Pb3Zn3S2Se4 (Cm)

Pb3Zn3S2Se4 was built from Cd3Zn3S2Se4 (Cm; itself made from CdSe by substitution) by replacing Cd by Pb.

Method
The geometry is from HSE06 (VASP, 450 eV cutoff) under symmetry constraints. Values from r2SCAN (VASP) and the machine-learned potential MACE-MPA-0 follow a separate relaxation.

Computing times, on virtual CPUs of a shared Intel Xeon server
Method | k-points | One run
HSE06 (VASP) | 3×3×2 | 6.9 min on 16 CPUs
r2SCAN (VASP) | 6×6×3 | 4.1 min on 12 CPUs
HSEsol (VASP) | 3×3×2 | 3.4 min on 16 CPUs
MACE-MPA-0 | n/a | under 1 s on 1 CPU
One run is the wall time to compute the 12-atom cell from scratch, at fixed geometry with those k-points, plus any analysis of its bands, orbitals and charges, which differs between methods. Semilocal runs correct the energies, forces and stresses of HSE06 (VASP) for a coarse k-mesh, and a single run's time leaves them out.

An atom moved by 0.8 Å as the cell relaxed, so its bonds may not be those that it was built with. The cell's proportions changed by 29% as it relaxed. Spin-orbit coupling is left out of the properties listed below, though the crystal holds Pb. The formation energy's elemental references include the S8 molecule. The HSE06 k-mesh is coarse, which can put its gap about 0.1 eV off.

Structure
The crystal is monoclinic (Cm). Its primitive cell in extended XYZ format, in Å:
12
Lattice="0 -4.1103 0 -7.8478 2.0551 -0.99 1.4405 0 -10.5995" pbc="T T T"
S -1.58 0 -4.915
S -0.239 -2.055 -8.177
Zn -6.288 0 -10.74
Zn -5.741 0 -3.521
Zn -1.402 0 -2.558
Se -5.087 -2.055 -10.07
Se -3.821 0 -1.871
Se -0.274 -2.055 -1.643
Se -5.396 -2.055 -4.803
Pb -2.315 -2.055 -10.557
Pb 0.83 0 -6.699
Pb -2.877 -2.055 -6.124

Stability
At 0 K, MACE-MPA-0 finds no imaginary vibration in a supercell of 24 atoms.

Properties
Property | HSE06 | r2SCAN | MACE-MPA-0
Band gap (eV) | 1.63 | 1.24 | n/a
Formation energy (eV/atom) | −0.617 | −0.647 | −0.545
Volume per atom (Å³) | 28.98 | 28.57 | 29.40
Bulk modulus (GPa) | n/a | n/a | 30
Harmonic-mean electron mass (m_e) | n/a | 0.468 | n/a

In HSE06 the gap is indirect. PBEsol in the program VASP disagrees on the band gap, giving 0.78 eV.